Relaxed structures from a DFT study of interstitial C in ZrO2 (Pca21)

They can include metastable forms and reference structures, such as a clean host or a free molecule. Learned potentials proposed many of the starting structures, and made any amorphous part.

A periodic cell (CO64Zr32, charge +3, atomic moments summing to 0.7 μB), relaxed in r2SCAN:
97
Lattice="10.5722 0 0 5.2861 -10.1442 0 5.2861 0 -10.1948" pbc="T T T"
Zr 15.998 -8.901 -10.17
Zr 13.398 -6.186 -10.184
Zr 10.748 -3.855 -10.183
Zr 16.05 -3.87 -10.184
Zr 8.091 -1.19 -10.19
Zr 10.743 -8.906 -10.136
Zr 18.687 -6.294 -10.131
Zr 13.319 -1.175 -10.096
O 14.651 -9.936 -8.913
O 19.946 -9.933 -8.926
O 12.019 -5.216 -8.908
O 17.298 -5.226 -8.919
O 9.38 -4.862 -8.901
O 14.653 -4.821 -8.908
O 6.751 -0.152 -8.904
O 11.988 -0.127 -8.882
O 11.33 -7.918 -8.359
O 16.6 -7.887 -8.375
O 8.696 -7.24 -8.357
O 13.97 -7.226 -8.389
O 6.039 -2.842 -8.4
O 11.328 -2.819 -8.405
O 8.684 -2.174 -8.399
O 13.928 -2.099 -8.256
Zr 18.344 -8.898 -7.658
Zr 15.716 -6.192 -7.66
Zr 7.799 -3.856 -7.654
Zr 5.215 -1.128 -7.691
Zr 13.096 -8.917 -7.642
Zr 10.458 -6.221 -7.644
Zr 13.08 -3.85 -7.636
Zr 10.424 -1.152 -7.639
O 9.247 -9.851 -6.442
O 14.47 -9.922 -6.358
O 6.551 -5.242 -6.373
O 11.83 -5.221 -6.371
O 9.195 -4.842 -6.376
O 6.553 -0.16 -6.353
O 14.468 -4.845 -6.348
O 11.844 -0.139 -6.341
O 7.237 -7.93 -5.809
O 12.541 -7.913 -5.809
O 9.902 -7.202 -5.796
O 15.162 -7.225 -5.832
O 7.246 -2.859 -5.815
O 12.51 -2.835 -5.826
O 4.625 -2.155 -5.83
O 9.877 -2.162 -5.827
Zr 13.516 -1.114 -5.365
Zr 10.733 -3.878 -5.175
Zr 10.772 -8.918 -5.102
Zr 15.991 -8.879 -5.147
Zr 8.124 -6.222 -5.122
Zr 13.39 -6.212 -5.103
Zr 5.494 -3.881 -5.105
Zr 8.111 -1.151 -5.092
O 9.347 -10.008 -3.87
O 14.652 -9.894 -3.792
O 6.722 -5.254 -3.817
O 11.988 -5.199 -3.814
O 14.668 -4.851 -3.779
O 9.38 -4.804 -3.82
O 6.74 -0.145 -3.795
O 12.078 -0.521 -3.746
O 6.027 -8.057 -3.295
O 11.279 -7.921 -3.265
O 8.643 -7.218 -3.283
O 13.942 -7.201 -3.267
O 5.937 -2.838 -3.283
O 11.427 -2.699 -3.291
O 3.07 -2.164 -3.279
O 8.654 -2.173 -3.25
C 12.369 -1.727 -3.146
Zr 10.39 -6.221 -2.569
Zr 7.81 -8.857 -2.463
Zr 13.034 -8.879 -2.542
Zr 5.184 -6.296 -2.546
Zr 7.747 -3.87 -2.542
Zr 5.187 -1.107 -2.52
Zr 13.133 -4.129 -2.433
Zr 10.188 -1.057 -2.364
O 9.125 -9.967 -1.274
O 11.822 -5.285 -1.27
O 6.513 -5.225 -1.267
O 9.17 -4.833 -1.274
O 14.331 -9.937 -1.219
O 3.91 -4.965 -1.224
O 1.164 -0.082 -1.239
O 6.458 -0.145 -1.242
O 4.586 -7.288 -0.757
O 9.848 -7.241 -0.767
O 1.939 -2.901 -0.755
O 4.533 -2.222 -0.813
O 7.237 -7.874 -0.744
O 12.504 -7.937 -0.697
O 7.211 -2.838 -0.735
O 9.831 -2.156 -0.644

A periodic cell (CO64Zr32, charge +1, atomic moments summing to 0.7 μB), relaxed in r2SCAN:
97
Lattice="10.5722 0 0 5.2861 -10.1442 0 5.2861 0 -10.1948" pbc="T T T"
Zr 18.607 -6.294 -10.188
Zr 16.042 -3.968 -10.169
Zr 13.451 -1.246 -10.188
Zr 13.322 -6.205 -10.101
C 15.926 -6.783 -9.756
O 14.668 -9.933 -8.928
O 19.969 -9.943 -8.925
O 11.943 -5.238 -8.904
O 17.387 -5.098 -8.857
O 9.365 -4.894 -8.899
O 14.503 -4.621 -8.85
O 6.74 -0.155 -8.927
O 12.013 -0.122 -8.923
O 16.414 -7.728 -8.814
O 11.257 -7.936 -8.383
O 8.573 -7.271 -8.369
O 5.991 -2.837 -8.365
O 11.254 -2.837 -8.386
O 8.635 -2.149 -8.392
O 13.828 -7.153 -8.279
O 13.873 -2.065 -8.265
Zr 15.588 -6.04 -7.654
Zr 18.438 -9.007 -7.621
Zr 13.045 -8.931 -7.643
Zr 10.396 -6.244 -7.638
Zr 7.81 -3.817 -7.599
Zr 12.984 -3.812 -7.636
Zr 5.157 -1.176 -7.637
Zr 10.391 -1.164 -7.63
O 9.154 -9.93 -6.366
O 14.425 -9.935 -6.369
O 11.764 -5.229 -6.372
O 6.512 -0.155 -6.371
O 11.783 -0.144 -6.388
O 6.482 -5.218 -6.347
O 9.125 -4.891 -6.341
O 14.405 -4.821 -6.335
O 17.747 -7.915 -5.929
O 15.138 -7.253 -5.894
O 9.836 -2.193 -5.855
O 12.482 -7.933 -5.82
O 9.833 -7.26 -5.812
O 7.204 -2.848 -5.788
O 12.472 -2.849 -5.793
O 4.595 -2.148 -5.769
Zr 10.739 -8.944 -5.092
Zr 16.001 -8.927 -5.109
Zr 8.056 -6.251 -5.102
Zr 13.389 -6.256 -5.121
Zr 5.449 -3.869 -5.07
Zr 10.717 -3.873 -5.1
Zr 8.093 -1.166 -5.089
Zr 13.372 -1.173 -5.102
O 9.341 -9.952 -3.837
O 14.662 -9.978 -3.825
O 6.727 -5.259 -3.796
O 11.988 -5.276 -3.844
O 9.352 -4.876 -3.813
O 14.64 -4.892 -3.802
O 6.705 -0.187 -3.834
O 11.994 -0.185 -3.833
O 11.294 -7.97 -3.258
O 6.026 -7.931 -3.309
O 8.675 -7.271 -3.257
O 13.956 -7.292 -3.329
O 11.281 -2.903 -3.272
O 3.348 -2.202 -3.287
O 8.643 -2.201 -3.259
O 6.014 -2.92 -3.228
Zr 7.76 -8.962 -2.574
Zr 13.106 -8.98 -2.573
Zr 10.446 -6.229 -2.641
Zr 13.055 -3.906 -2.554
Zr 5.107 -1.228 -2.62
Zr 5.122 -6.251 -2.537
Zr 7.792 -3.905 -2.508
Zr 10.428 -1.2 -2.548
O 9.185 -9.973 -1.314
O 14.478 -9.992 -1.273
O 6.489 -5.264 -1.254
O 11.81 -5.276 -1.32
O 3.838 -4.902 -1.255
O 6.603 -0.371 -1.333
O 1.247 -0.178 -1.281
O 9.177 -5.011 -1.243
O 12.537 -8.064 -0.782
O 7.275 -7.923 -0.723
O 4.559 -7.276 -0.737
O 7.267 -2.957 -0.652
O 1.925 -2.887 -0.739
O 4.587 -2.174 -0.734
O 9.877 -2.247 -0.714
O 9.98 -7.386 -0.625
Zr 10.807 -9.284 -0.126
Zr 5.467 -8.954 -0.014
Zr 5.413 -3.897 -0.004
Zr 2.784 -1.201 -0.018

A periodic cell (CO64Zr32, charge -1, atomic moments summing to 0.7 μB), relaxed in r2SCAN:
97
Lattice="10.5722 0 0 5.2861 -10.1442 0 5.2861 0 -10.1948" pbc="T T T"
Zr 10.732 -8.976 -10.184
Zr 15.988 -8.949 -10.17
Zr 8.081 -1.183 -10.163
Zr 13.367 -1.195 -10.179
O 11.992 -5.319 -8.986
O 14.628 -4.916 -8.978
O 14.654 -10.005 -8.893
O 19.899 -9.97 -8.915
O 17.298 -5.245 -8.944
O 9.368 -4.893 -8.927
O 6.671 -0.224 -8.921
O 11.996 -0.19 -8.9
O 13.92 -7.416 -8.709
O 11.302 -2.917 -8.38
O 11.213 -8.029 -8.322
O 16.52 -7.962 -8.293
O 8.62 -7.246 -8.338
O 5.992 -2.906 -8.349
O 8.643 -2.203 -8.346
O 13.928 -2.223 -8.35
Zr 10.435 -6.273 -7.663
Zr 13.087 -3.991 -7.666
Zr 7.785 -3.908 -7.655
Zr 5.111 -1.196 -7.653
Zr 10.434 -1.206 -7.651
Zr 18.335 -8.964 -7.641
Zr 15.705 -6.202 -7.58
Zr 12.991 -8.989 -7.492
C 13.566 -6.89 -7.495
O 9.145 -9.952 -6.366
O 6.562 -5.258 -6.381
O 11.788 -5.23 -6.381
O 9.175 -4.895 -6.391
O 11.808 -0.205 -6.362
O 14.477 -9.941 -6.335
O 14.56 -4.682 -6.334
O 6.502 -0.229 -6.347
O 7.27 -7.989 -5.785
O 9.927 -7.255 -5.789
O 7.252 -2.893 -5.793
O 12.52 -2.887 -5.822
O 9.871 -2.185 -5.815
O 4.626 -2.116 -5.756
O 15.305 -7.167 -5.617
O 12.546 -8.161 -5.452
Zr 13.421 -6.319 -5.202
Zr 16.053 -8.987 -5.072
Zr 8.111 -6.256 -5.118
Zr 5.468 -3.871 -5.092
Zr 10.746 -3.887 -5.113
Zr 8.1 -1.175 -5.085
Zr 13.386 -1.207 -5.101
Zr 10.698 -9.001 -5.044
O 12.003 -5.306 -3.865
O 9.347 -4.883 -3.859
O 9.327 -9.972 -3.781
O 14.639 -9.964 -3.798
O 6.711 -5.269 -3.849
O 14.622 -4.907 -3.833
O 6.686 -0.258 -3.775
O 11.992 -0.209 -3.811
O 8.621 -7.245 -3.268
O 11.278 -2.91 -3.261
O 3.345 -2.211 -3.256
O 8.647 -2.188 -3.269
O 5.988 -7.994 -3.235
O 11.214 -8.031 -3.16
O 13.895 -7.257 -3.21
O 5.976 -2.902 -3.224
Zr 5.097 -6.277 -2.589
Zr 10.433 -6.254 -2.598
Zr 7.757 -3.879 -2.599
Zr 13.06 -3.932 -2.582
Zr 7.762 -8.963 -2.544
Zr 13.028 -8.971 -2.549
Zr 5.11 -1.192 -2.52
Zr 10.415 -1.193 -2.534
O 14.419 -9.968 -1.262
O 11.804 -5.277 -1.294
O 6.506 -5.249 -1.333
O 3.87 -4.888 -1.281
O 9.186 -4.84 -1.345
O 1.217 -0.189 -1.266
O 9.128 -9.958 -1.237
O 6.481 -0.192 -1.231
O 7.191 -7.936 -0.765
O 9.861 -7.254 -0.781
O 12.507 -7.977 -0.664
O 4.587 -7.258 -0.7
O 1.946 -2.892 -0.721
O 7.241 -2.903 -0.725
O 4.583 -2.192 -0.695
O 9.877 -2.181 -0.701
Zr 8.084 -6.195 -0.19
Zr 13.385 -6.264 -0.008
Zr 5.451 -3.898 -0.021
Zr 10.761 -3.894 -0.014
